Relaxed structures: VMnFeGa

Films of VMnFeGa with (110) faces were cut to different thicknesses. Each has the bulk's composition, and bare surfaces. The in-plane lattice was held at the bulk's, and all atoms relaxed.

The (110) surface of VMnFeGa (F-43m), 4.0 Å film, spin-polarized, relaxed in r2SCAN (doubtful):
8
Lattice="5.9704 0 0 0 4.2217 0 0 0 15.0099" pbc="T T F"
Mn 4.574 0 6.397
Ga 0.094 2.111 6.355
V 2.848 2.111 6.515
Fe 1.439 0 6.681
Fe 4.424 2.111 8.329
V 5.833 0 8.495
Mn 1.589 2.111 8.612
Ga 3.079 0 8.655

The (110) surface of VMnFeGa (F-43m), 4.0 Å film, spin-polarized, relaxed in PBEsol (doubtful):
8
Lattice="5.6849 0 0 0 4.0198 0 0 0 15.0099" pbc="T T F"
Ga 0.055 2.01 6.16
Mn 4.337 0 6.586
V 2.756 2.01 6.561
Fe 1.379 0 6.685
Fe 4.221 2.01 8.325
V 5.598 0 8.449
Mn 1.495 2.01 8.424
Ga 2.898 0 8.85

The (110) surface of VMnFeGa (F-43m), 6.0 Å film, spin-polarized, relaxed in r2SCAN (doubtful):
12
Lattice="5.9704 0 0 0 4.2217 0 0 0 17.0198" pbc="T T F"
Mn 4.475 0 6.217
Ga 0.02 2.111 6.376
Fe 1.527 0 6.519
V 2.907 2.111 6.556
Ga 3.083 0 8.51
V 5.919 0 8.51
Mn 1.499 2.111 8.51
Fe 4.476 2.111 8.51
Fe 1.527 0 10.501
V 2.907 2.111 10.464
Ga 0.02 2.111 10.644
Mn 4.475 0 10.802

The (110) surface of VMnFeGa (F-43m), 6.0 Å film, spin-polarized, relaxed in PBEsol (doubtful):
12
Lattice="5.6849 0 0 0 4.0198 0 0 0 17.0198" pbc="T T F"
Ga 0.048 2.01 6.2
Mn 4.31 0 6.478
Fe 1.388 0 6.609
V 2.75 2.01 6.601
V 0.002 0 8.51
Ga 2.882 0 8.51
Mn 1.403 2.01 8.51
Fe 4.302 2.01 8.51
Fe 1.388 0 10.411
V 2.75 2.01 10.419
Mn 4.31 0 10.541
Ga 0.048 2.01 10.819

The (110) surface of VMnFeGa (F-43m), 8.0 Å film, spin-polarized, relaxed in r2SCAN (doubtful):
16
Lattice="5.9704 0 0 0 4.2217 0 0 0 19.0297" pbc="T T F"
Mn 4.457 0 6.167
Fe 1.542 0 6.438
Ga 0.014 2.111 6.355
V 2.908 2.111 6.523
V 5.95 0 8.43
Ga 3.031 0 8.456
Mn 1.507 2.111 8.481
Fe 4.473 2.111 8.484
Fe 1.488 0 10.546
Mn 4.492 0 10.549
Ga 0.046 2.111 10.573
V 2.965 2.111 10.6
V 5.893 0 12.506
Fe 4.527 2.111 12.591
Ga 3 0 12.675
Mn 1.472 2.111 12.862

The (110) surface of VMnFeGa (F-43m), 8.0 Å film, spin-polarized, relaxed in PBEsol (doubtful):
16
Lattice="5.6849 0 0 0 4.0198 0 0 0 19.0297" pbc="T T F"
Ga 0.039 2.01 6.165
Mn 4.326 0 6.525
Fe 1.368 0 6.634
V 2.734 2.01 6.578
Mn 1.419 2.01 8.442
Fe 4.284 2.01 8.436
V 0.02 0 8.558
Ga 2.865 0 8.555
Ga 0.022 2.01 10.475
V 2.862 2.01 10.471
Fe 1.442 0 10.593
Mn 4.261 0 10.588
Fe 4.21 2.01 12.396
V 5.577 0 12.452
Mn 1.484 2.01 12.504
Ga 2.881 0 12.865
